Computed properties of Cu2Al2SSe3 (C2)

Cu2Al2SSe3 was built from Cu2In2SSe3 (C2; itself made from CuInSe2 by substitution) by replacing In by Al.

LDA: plane-wave DFT (VASP), gave the structure
PET-OMat-S: machine-learned potential, relaxed for itself

Computing times, on virtual CPUs of a shared server
Method | k-points | One run
LDA (VASP) | 8×8×8 | 2.7 min on 4 CPUs
PET-OMat-S | n/a | under 1 s on 1 CPU
One run is the wall time to compute the 8-atom cell from scratch, at fixed geometry with those k-points, plus any analysis of its bands, orbitals and charges, which differs between methods.

The formation energy's elemental references include the S8 molecule.

Property | LDA | PET-OMat-S
Band gap (eV) | 1.21 | n/a
Formation energy (eV/atom) | −0.697 | −0.670
Volume per atom (Å³) | 19.96 | 21.22
Bulk modulus (GPa) | n/a | 69
Harmonic-mean electron mass (m_e) | 0.140 | n/a
Harmonic-mean hole mass (m_e) | 0.37 | n/a

In LDA the gap is direct; the valence edge is mainly Cu d and Se p.

At 0 K, PET-OMat-S finds no imaginary vibration in a supercell of 64 atoms.

data_Cu2Al2SSe3
_symmetry_space_group_name_H-M 'C2'
_symmetry_Int_Tables_number 5
_cell_length_a 12.076
_cell_length_b 5.429
_cell_length_c 5.438
_cell_angle_alpha 90
_cell_angle_beta 116.41
_cell_angle_gamma 90
loop_
_atom_site_label
_atom_site_fract_x
_atom_site_fract_y
_atom_site_fract_z
S1 0 0.1267 0.5
Cu1 0.3818 0.3867 0.1468
Se1 0 0.6266 0
Se2 0.25 0.1212 0.2435
Al1 0.1226 0.3655 0.3789

Al has 1 S at 2.27 and 3 Se at 2.38 to 2.39 Å; Cu has 1 S at 2.23 and 3 Se at 2.37 to 2.38 Å.